Crystal record: Ti5TaIr2 (P-4m2)

The starting structure is a calculated one from the Open Quantum Materials Database.

Method
Our DFT code relaxed the cell in r2SCAN, with our DFT code's soft PAW datasets, plane waves to 500 eV, Gaussian smearing of 0.1 eV. That geometry also served for the hybrid HSE06 (our DFT code). A copy was also relaxed with PBEsol (our DFT code) and the machine-learned potential SevenNet-l3i5.

Computing times, on virtual CPUs of a shared AMD EPYC server
Method | k-points | One run
r2SCAN (our DFT code) | 8×8×8 | 81 s on 1 CPU
PBEsol (our DFT code) | 8×8×8 | 69 s on 1 CPU
LAK (VASP) | 8×8×8 | not given
TM (VASP) | 8×8×8 | not given
HSE06 (our DFT code) | 7×7×7 | 96 s on 6 CPUs
SevenNet-l3i5 | n/a | under 1 s on 1 CPU
One run is the wall time to compute the 8-atom cell from scratch, at fixed geometry with those k-points, plus any analysis of its bands, orbitals and charges, which differs between methods.

HSE06 tends to make a metal's bands too wide and its moments too large, so a GGA is often nearer to measurement. The density of states is a broadened average over interpolated bands, and can be 20% or more from the value at the Fermi level itself.

Structure
data_Ti5TaIr2
_symmetry_space_group_name_H-M 'P-4m2'
_symmetry_Int_Tables_number 115
_cell_length_a 5.024
_cell_length_b 5.024
_cell_length_c 5.009
_cell_angle_alpha 90
_cell_angle_beta 90
_cell_angle_gamma 90
loop_
_atom_site_label
_atom_site_fract_x
_atom_site_fract_y
_atom_site_fract_z
Ti1 0 0 0
Ti2 0.2494 0.5 0.2475
Ta1 0 0 0.5
Ir1 0.5 0 0.2539

Properties
Formation energy (eV/atom): r2SCAN gives −0.609, PBEsol gives −0.577, SevenNet-l3i5 gives −0.574
Volume per atom (Å³): r2SCAN gives 15.80, PBEsol gives 15.45, SevenNet-l3i5 gives 16.05
Bulk modulus (GPa): PBEsol gives 196, SevenNet-l3i5 gives 197
Density of states at E_F (states/eV per atom): r2SCAN gives 1.12, HSE06 gives 0.75, PBEsol gives 1.21
Highest phonon at Γ (cm⁻¹): PBEsol gives 331, SevenNet-l3i5 gives 326

It has no band gap in r2SCAN, and the states at the Fermi level are mainly Ti d. It has none in HSE06 either.

Stability
At 0 K, PBEsol finds an imaginary vibration in a supercell of 64 atoms, which may only come from too few k-points.